Orthorhombic TaTiW2N4 from first principles

This crystal was modelled from TaNbW2N4 (Pmm2; itself made from NbN by substitution) by replacing Nb by Ti.

How was it computed?
The geometry is from PBEsol (VASP, 520 eV cutoff) under symmetry constraints. Values from the machine-learned potential MACE-MPA-0 follow a separate relaxation.

Computing times, on virtual CPUs of a shared server
Method | k-points | One run
PBEsol (VASP) | 14×7×8 | 3.5 min on 1 CPU
r2SCAN+rVV10 (VASP) | 14×7×8 | 5.3 min on 4 CPUs
MACE-MPA-0 | n/a | under 1 s on 1 CPU
One run is the wall time to compute the 8-atom cell from scratch, at fixed geometry with those k-points, plus any analysis of its bands, orbitals and charges, which differs between methods.

The density of states is a broadened average over interpolated bands, and can be 20% or more from the value at the Fermi level itself.

Where are the atoms?
The crystal is orthorhombic (Pmm2). Its primitive cell in extended XYZ format, in Å:
8
Lattice="2.8782 0 0 0 5.6147 0 0 0 4.9695" pbc="T T T"
N 1.439 4.224 0.831
N 1.439 1.39 0.831
N 0 4.218 3.303
N 0 1.397 3.303
Ti 1.439 0 4.14
Ta 1.439 2.807 4.136
W 0 2.807 1.667
W 0 0 1.667

What does the calculation predict?
Property | Method and value
Formation energy (eV/atom) | PBEsol gives −1.068, MACE-MPA-0 gives −0.786
Volume per atom (Å³) | PBEsol gives 10.04, MACE-MPA-0 gives 10.01
Bulk modulus (GPa) | MACE-MPA-0 gives 401
Density of states at E_F (states/eV per atom) | PBEsol gives 0.30

It has no band gap in PBEsol, and the states at the Fermi level are mainly W d and Ti d. Local-orbital PBE in the program CP2K has no result, as it failed a test of convergence.

What is known of its stability?
At 0 K, MACE-MPA-0 finds no imaginary vibration in a supercell of 32 atoms.